Relaxed structures: Mg7YZn5

One point defect at a time was put into Mg7YZn5: Zn-on-Mg antisite (next to 7 Mg, 1 Y and 6 Zn); Mg vacancy (next to 6 Mg, 2 Y and 4 Zn); Zn vacancy (12-fold site). The perfect cell has 26 atoms. Its lattice was held, and the atoms relaxed.

Mg7YZn5 (Cm), relaxed in r2SCAN:
{"group": "Cm", "cell": {"a": 11.036, "b": 9.528, "c": 5.363, "beta": 119.07}, "sites": [["Mg", "2a", 0.1591, 0.5, 0.6592], ["Mg", "2a", 0.2258, 0, 0.7261], ["Mg", "2a", 0.3533, 0, 0.3531], ["Mg", "4b", 0.0032, 0.2047, 0.5033], ["Mg", "4b", 0.0093, 0.3475, 0.0094], ["Y", "2a", 0.499, 0.5, 0.999], ["Zn", "2a", 0.2918, 0.5, 0.2911], ["Zn", "4b", 0.2559, 0.2563, 0.5058], ["Zn", "4b", 0.256, 0.2562, 0.0061]]}

Mg7YZn5 (Cm), relaxed in PBEsol:
{"group": "Cm", "cell": {"a": 10.99, "b": 9.481, "c": 5.339, "beta": 119.07}, "sites": [["Mg", "2a", 0.159, 0.5, 0.6591], ["Mg", "2a", 0.2256, 0, 0.726], ["Mg", "2a", 0.3522, 0, 0.352], ["Mg", "4b", 0.0035, 0.2036, 0.5035], ["Mg", "4b", 0.0093, 0.3468, 0.0094], ["Y", "2a", 0.4979, 0.5, 0.998], ["Zn", "2a", 0.2916, 0.5, 0.2909], ["Zn", "4b", 0.2564, 0.2569, 0.5065], ["Zn", "4b", 0.2565, 0.2568, 0.0063]]}

Mg7YZn5 (Cm), relaxed in r2SCAN+rVV10:
{"group": "Cm", "cell": {"a": 11.003, "b": 9.498, "c": 5.345, "beta": 119.07}, "sites": [["Mg", "2a", 0.1468, 0.5, 0.6466], ["Mg", "2a", 0.2743, 0.5, 0.2746], ["Mg", "2a", 0.341, 0, 0.3412], ["Mg", "4b", 0.4907, 0.1525, 0.9908], ["Mg", "4b", 0.4967, 0.2953, 0.4968], ["Y", "2a", 0.0012, 0, 0.0012], ["Zn", "2a", 0.2082, 0, 0.7075], ["Zn", "4b", 0.244, 0.2437, 0.4941], ["Zn", "4b", 0.244, 0.2435, 0.9939]]}

A neutral Zn-on-Mg antisite (next to 7 Mg, 1 Y and 6 Zn) in Mg7YZn5 (Cm), 26-atom cell, relaxed in r2SCAN:
26
Lattice="-2.6814 4.7639 -4.8229 -2.6814 -4.7639 -4.8229 -8.0442 4.7639 4.8229" pbc="T T T"
Zn -4.044 2.428 -7.182
Mg -5.368 0 -6.117
Mg -10.729 2.82 -4.794
Mg -5.363 2.776 -4.771
Y -2.699 4.764 -4.796
Mg -2.681 -1.451 -4.736
Mg -8.049 1.452 -4.734
Mg -2.681 1.451 -4.736
Zn -5.321 0 -3.312
Mg -10.732 4.764 -2.648
Mg -5.355 4.764 -2.645
Zn -9.381 2.312 -2.356
Zn -1.363 2.335 -2.359
Zn -4.038 -2.276 -2.344
Zn -6.662 -2.229 -2.34
Zn -6.662 2.229 -2.34
Zn -4.038 2.276 -2.344
Zn -8.068 0 -2.019
Zn -2.678 0 -2.013
Mg -8.043 4.764 -1.455
Y -5.35 0 -0.145
Mg -8.047 1.943 0.029
Mg -2.682 1.988 0.052
Mg -5.367 3.312 0.089
Mg -8.056 4.764 1.529
Zn -6.7 2.451 2.467

A neutral Zn-on-Mg antisite (next to 7 Mg, 1 Y and 6 Zn) in Mg7YZn5 (Cm), 26-atom cell, relaxed in PBEsol:
26
Lattice="-2.6697 4.7407 -4.8027 -2.6697 -4.7407 -4.8027 -8.0091 4.7407 4.8027" pbc="T T T"
Zn -4.027 2.419 -7.149
Mg -5.345 0 -6.096
Mg -10.681 2.817 -4.772
Y -2.686 4.741 -4.783
Mg -2.671 -1.449 -4.715
Mg -2.671 1.449 -4.715
Mg -8.011 1.451 -4.711
Mg -5.339 2.776 -4.749
Zn -5.299 0 -3.296
Mg -10.687 4.741 -2.637
Mg -5.328 4.741 -2.633
Zn -4.021 -2.258 -2.331
Zn -6.629 -2.21 -2.326
Zn -6.629 2.21 -2.326
Zn -9.345 2.296 -2.34
Zn -4.021 2.258 -2.331
Zn -1.358 2.321 -2.347
Zn -8.036 0 -2.013
Zn -2.664 0 -2.008
Mg -8.007 4.741 -1.462
Y -5.326 0 -0.167
Mg -8.011 1.924 0.031
Mg -2.67 1.965 0.053
Mg -5.341 3.29 0.092
Mg -8.022 4.741 1.524
Zn -6.675 2.445 2.462

A neutral Zn-on-Mg antisite (next to 7 Mg, 1 Y and 6 Zn) in Mg7YZn5 (Cm), 26-atom cell, relaxed in r2SCAN+rVV10:
26
Lattice="-2.6726 4.7492 -4.8085 -2.6726 -4.7492 -4.8085 -8.0177 4.7492 4.8085" pbc="T T T"
Zn -4.031 2.423 -7.159
Mg -5.35 0 -6.099
Mg -10.693 2.812 -4.779
Mg -5.345 2.768 -4.757
Y -2.69 4.749 -4.785
Mg -2.673 -1.446 -4.722
Mg -8.021 1.447 -4.72
Mg -2.673 1.446 -4.722
Zn -5.31 0 -3.298
Mg -10.697 4.749 -2.64
Mg -5.337 4.749 -2.639
Zn -1.358 2.326 -2.351
Zn -4.026 -2.267 -2.337
Zn -6.642 -2.225 -2.335
Zn -6.642 2.225 -2.335
Zn -9.35 2.304 -2.349
Zn -4.026 2.267 -2.337
Zn -8.036 0 -2.014
Zn -2.671 0 -2.008
Mg -8.016 4.749 -1.451
Y -5.332 0 -0.14
Mg -8.02 1.937 0.029
Mg -2.673 1.981 0.051
Mg -5.348 3.302 0.089
Mg -8.028 4.749 1.523
Zn -6.677 2.445 2.459

A neutral Mg vacancy (next to 6 Mg, 2 Y and 4 Zn) in Mg7YZn5 (Cm), 26-atom cell, relaxed in r2SCAN:
25
Lattice="-2.6814 4.7639 -4.8229 -2.6814 -4.7639 -4.8229 -8.0442 4.7639 4.8229" pbc="T T T"
Zn -9.416 2.459 -7.122
Mg -5.141 0 -6.417
Mg -5.37 2.759 -4.785
Mg -8.098 1.47 -4.71
Mg -10.717 3.067 -4.593
Mg -5.368 0 -3.394
Mg -5.376 4.764 -2.607
Zn -4.015 -2.321 -2.351
Zn -4.015 2.321 -2.351
Zn -1.29 -2.252 -2.299
Zn -6.735 2.305 -2.299
Zn -1.29 2.252 -2.299
Zn -9.41 2.223 -2.245
Zn -9.41 7.305 -2.245
Zn -2.691 0 -2.051
Zn -8.022 0 -1.994
Mg -8.259 4.764 -1.588
Y -5.247 0 -0.169
Y -0.115 0 -0.143
Mg -2.689 2.005 0.038
Mg -10.675 3.298 0.069
Mg -5.416 3.294 0.113
Mg -10.675 6.23 0.069
Mg -8.036 1.697 0.23
Mg -8.047 4.764 1.401

A neutral Mg vacancy (next to 6 Mg, 2 Y and 4 Zn) in Mg7YZn5 (Cm), 26-atom cell, relaxed in PBEsol:
25
Lattice="-2.6697 4.7407 -4.8027 -2.6697 -4.7407 -4.8027 -8.0091 4.7407 4.8027" pbc="T T T"
Zn -9.369 2.461 -7.065
Mg -5.059 0 -6.453
Mg -5.351 2.757 -4.757
Mg -8.069 1.477 -4.679
Mg -10.664 3.116 -4.516
Mg -5.342 0 -3.413
Mg -5.359 4.741 -2.584
Zn -4.003 -2.303 -2.335
Zn -1.281 -2.21 -2.275
Zn -1.281 2.21 -2.275
Zn -6.699 2.279 -2.262
Zn -4.003 2.303 -2.335
Zn -9.37 2.169 -2.201
Zn -2.69 0 -2.052
Zn -7.967 0 -1.988
Mg -8.295 4.741 -1.666
Y -5.211 0 -0.223
Y -0.128 0 -0.181
Mg -2.681 1.983 0.046
Mg -10.622 3.273 0.07
Mg -5.399 3.264 0.124
Mg -10.622 6.208 0.07
Mg -7.994 1.625 0.287
Mg -8.013 4.741 1.349
Zn -6.7 2.572 2.602

A neutral Mg vacancy (next to 6 Mg, 2 Y and 4 Zn) in Mg7YZn5 (Cm), 26-atom cell, relaxed in r2SCAN+rVV10:
25
Lattice="-2.6726 4.7492 -4.8085 -2.6726 -4.7492 -4.8085 -8.0177 4.7492 4.8085" pbc="T T T"
Zn -9.384 2.453 -7.098
Mg -5.116 0 -6.403
Mg -5.353 2.752 -4.77
Mg -8.072 1.466 -4.695
Mg -10.682 3.065 -4.574
Mg -5.35 0 -3.386
Mg -5.358 4.749 -2.598
Zn -4.001 -2.314 -2.344
Zn -1.287 -2.243 -2.293
Zn -1.287 2.243 -2.293
Zn -6.712 2.296 -2.289
Zn -4.001 2.314 -2.344
Zn -9.378 2.214 -2.236
Zn -9.378 7.284 -2.236
Zn -7.995 0 -1.991
Zn -2.684 0 -2.045
Mg -8.238 4.749 -1.589
Y -5.23 0 -0.169
Y -0.115 0 -0.142
Mg -2.681 1.998 0.039
Mg -10.639 3.288 0.068
Mg -5.4 3.283 0.113
Mg -10.639 6.21 0.068
Mg -8.009 1.685 0.234
Mg -8.02 4.749 1.394

A neutral Zn vacancy (12-fold site) in Mg7YZn5 (Cm), 26-atom cell, relaxed in r2SCAN:
25
Lattice="-2.6814 4.7639 -4.8229 -2.6814 -4.7639 -4.8229 -8.0442 4.7639 4.8229" pbc="T T T"
Zn -4.07 2.387 -7.226
Mg -5.363 0 -6.204
Mg -5.365 2.946 -4.881
Mg -2.716 -1.47 -4.751
Mg -2.716 1.47 -4.751
Mg -10.726 2.776 -4.783
Y -8.127 4.764 -4.767
Mg -8.014 1.456 -4.725
Y -13.325 4.764 -4.741
Mg -5.324 0 -3.255
Mg -5.373 4.764 -2.655
Mg -10.718 4.764 -2.631
Zn -4.007 -2.367 -2.396
Zn -4.007 2.367 -2.396
Zn -1.389 2.377 -2.403
Zn -6.668 -2.311 -2.34
Zn -9.387 2.321 -2.349
Zn -6.668 2.311 -2.34
Zn -8.032 0 -1.996
Mg -8.042 4.764 -1.382
Mg -2.683 1.818 -0.058
Mg -8.044 1.988 0.04
Mg -5.333 3.307 0.098
Mg -8.082 4.764 1.595
Zn -6.706 2.443 2.474

A neutral Zn vacancy (12-fold site) in Mg7YZn5 (Cm), 26-atom cell, relaxed in PBEsol:
25
Lattice="-2.6697 4.7407 -4.8027 -2.6697 -4.7407 -4.8027 -8.0091 4.7407 4.8027" pbc="T T T"
Zn -6.661 2.365 -7.208
Zn -4.058 2.356 -7.21
Mg -5.342 0 -6.163
Mg -5.344 3.002 -4.901
Mg -10.674 2.762 -4.763
Mg -2.716 -1.47 -4.735
Mg -7.964 1.459 -4.701
Mg -2.716 1.47 -4.735
Y -13.243 4.741 -4.695
Y -8.114 4.741 -4.73
Mg -5.268 0 -3.212
Mg -10.665 4.741 -2.619
Mg -5.358 4.741 -2.635
Zn -3.992 2.376 -2.405
Zn -1.388 2.384 -2.407
Zn -6.635 -2.299 -2.331
Zn -9.343 2.305 -2.339
Zn -6.635 2.299 -2.331
Zn -7.995 0 -1.982
Mg -8.008 4.741 -1.368
Mg -2.674 1.738 -0.098
Mg -8.005 1.978 0.04
Mg -5.295 3.282 0.102
Mg -8.085 4.741 1.625
Zn -6.673 2.435 2.464

A neutral Zn vacancy (12-fold site) in Mg7YZn5 (Cm), 26-atom cell, relaxed in r2SCAN+rVV10:
25
Lattice="-2.6726 4.7492 -4.8085 -2.6726 -4.7492 -4.8085 -8.0177 4.7492 4.8085" pbc="T T T"
Zn -4.055 2.383 -7.202
Mg -5.346 0 -6.186
Mg -5.347 2.941 -4.868
Mg -10.69 2.768 -4.769
Y -8.099 4.749 -4.755
Mg -2.707 -1.465 -4.735
Mg -7.987 1.452 -4.711
Mg -2.707 1.465 -4.735
Y -13.282 4.749 -4.732
Mg -5.303 0 -3.245
Mg -10.683 4.749 -2.624
Mg -5.355 4.749 -2.646
Zn -3.994 -2.357 -2.388
Zn -3.994 2.357 -2.388
Zn -1.383 2.366 -2.394
Zn -6.647 -2.303 -2.333
Zn -9.357 2.312 -2.341
Zn -6.647 2.303 -2.333
Zn -8.006 0 -1.99
Mg -8.016 4.749 -1.379
Mg -2.674 1.808 -0.059
Mg -8.017 1.981 0.04
Mg -5.314 3.297 0.098
Mg -8.06 4.749 1.59
Zn -6.684 2.437 2.467
